Relaxed structures: InGaY2N4

One point defect at a time was put into InGaY2N4: In-on-Ga antisite; In vacancy; H interstitial. The perfect cell has 32 atoms. Its lattice was held, and the atoms relaxed.

A neutral In-on-Ga antisite in InGaY2N4 (P-42m), 32-atom cell, relaxed in PBE (VASP):
{"group": "I-42m", "cell": {"a": 10.172, "c": 9.924}, "sites": [["Ga", "2b", 0, 0, 0.5], ["Ga", "4c", 0, 0.5, 0], ["In", "2a", 0, 0, 0], ["In", "8i", 0.2464, 0.2464, 0.501], ["N", "8i", 0.1155, 0.1155, 0.385], ["N", "8i", 0.1278, 0.1278, 0.8764], ["N", "16j", 0.1163, 0.3829, 0.1139], ["Y", "16j", 0.0006, 0.2522, 0.2526]]}

A neutral In vacancy in InGaY2N4 (P-42m), 32-atom cell, spin-polarized, relaxed in PBE (VASP):
{"group": "I-42m", "cell": {"a": 10.172, "c": 9.924}, "sites": [["Ga", "8i", 0.2375, 0.2375, 0.502], ["In", "2b", 0, 0, 0.5], ["In", "4c", 0, 0.5, 0], ["N", "8i", 0.1262, 0.1262, 0.3794], ["N", "8i", 0.1569, 0.1569, 0.881], ["N", "16j", 0.1251, 0.3617, 0.6165], ["Y", "16j", 0.0028, 0.2497, 0.241]]}

A neutral H interstitial in InGaY2N4 (P-42m), 32-atom cell, relaxed in PBE (VASP):
33
Lattice="-5.086 5.086 -4.9619 -5.086 -5.086 4.9619 5.086 5.086 4.9619" pbc="T T T"
Ga -5.049 5.086 -4.906
Y -5.056 2.609 -2.446
N -8.935 1.191 -1.057
N -3.873 1.249 -1.111
N -1.176 3.941 -1.085
Ga -5.166 0.177 -0.071
In -2.369 7.547 -0.051
In -2.535 2.594 0.055
N -8.933 -1.182 1.166
N -1.216 1.169 1.173
N -6.254 1.268 1.163
N 1.215 3.918 1.185
N -3.878 3.962 1.164
N -1.105 6.286 1.194
Y -2.6 -0.06 2.414
Y -7.589 0.027 2.487
Y 0.002 2.542 2.482
Y -5.029 2.588 2.498
Y -2.512 5.122 2.512
Y 2.555 5.11 2.525
Y -5.107 -2.587 2.658
N -1.197 -1.095 3.81
N -3.845 1.175 3.799
N 1.228 1.229 3.835
N -6.228 3.925 3.845
N -1.151 3.92 3.843
In -2.514 -2.468 4.986
Ga -5.027 0.017 4.995
Ga 0.016 0.05 4.983
In -2.518 2.54 4.975
H 0.473 3.143 5.434
N 1.084 3.781 5.987
N -1.153 1.237 6.164
